Relaxed structures: NiCu

In NiCu, one Cu atom in 16 was replaced by Zn or Au. All runs used one cell of 32 atoms, in which the atoms and the lattice relaxed.

NiCu (P4/mmm), relaxed in r2SCAN+rVV10:
{"group": "P4/mmm", "cell": {"a": 2.458, "c": 3.553}, "sites": [["Cu", "1a", 0, 0, 0], ["Ni", "1d", 0.5, 0.5, 0.5]]}

Zn substituting for Cu in NiCu (P4/mmm), 1 in 16, relaxed in PBEsol:
{"group": "I4/mmm", "cell": {"a": 9.911, "c": 7.05}, "sites": [["Cu", "2b", 0, 0, 0.5], ["Cu", "4c", 0, 0.5, 0], ["Cu", "8h", 0.2498, 0.2498, 0], ["Cu", "8i", 0, 0.2516, 0], ["Cu", "8j", 0, 0.2503, 0.5], ["Ni", "16k", 0.1249, 0.3751, 0.25], ["Ni", "16m", 0.1255, 0.1255, 0.2506], ["Zn", "2a", 0, 0, 0]]}

Zn substituting for Cu in NiCu (P4/mmm), 1 in 16, relaxed in r2SCAN+rVV10:
{"group": "I4/mmm", "cell": {"a": 9.882, "c": 7.063}, "sites": [["Cu", "2b", 0, 0, 0.5], ["Cu", "4c", 0, 0.5, 0], ["Cu", "8h", 0.2499, 0.2499, 0], ["Cu", "8i", 0, 0.2516, 0], ["Cu", "8j", 0, 0.2503, 0.5], ["Ni", "16k", 0.1249, 0.3751, 0.25], ["Ni", "16m", 0.1254, 0.1254, 0.2505], ["Zn", "2a", 0, 0, 0]]}

Au substituting for Cu in NiCu (P4/mmm), 1 in 16, relaxed in PBEsol:
{"group": "I4/mmm", "cell": {"a": 9.926, "c": 7.127}, "sites": [["Au", "2a", 0, 0, 0], ["Cu", "2b", 0, 0, 0.5], ["Cu", "4c", 0, 0.5, 0], ["Cu", "8h", 0.249, 0.249, 0], ["Cu", "8i", 0, 0.2553, 0], ["Cu", "8j", 0, 0.2516, 0.5], ["Ni", "16k", 0.1244, 0.3756, 0.25], ["Ni", "16m", 0.1278, 0.1278, 0.256]]}

Au substituting for Cu in NiCu (P4/mmm), 1 in 16, relaxed in r2SCAN+rVV10:
{"group": "I4/mmm", "cell": {"a": 9.899, "c": 7.143}, "sites": [["Au", "2a", 0, 0, 0], ["Cu", "2b", 0, 0, 0.5], ["Cu", "4c", 0, 0.5, 0], ["Cu", "8h", 0.249, 0.249, 0], ["Cu", "8i", 0, 0.2557, 0], ["Cu", "8j", 0, 0.2516, 0.5], ["Ni", "16k", 0.1244, 0.3756, 0.25], ["Ni", "16m", 0.128, 0.128, 0.2562]]}
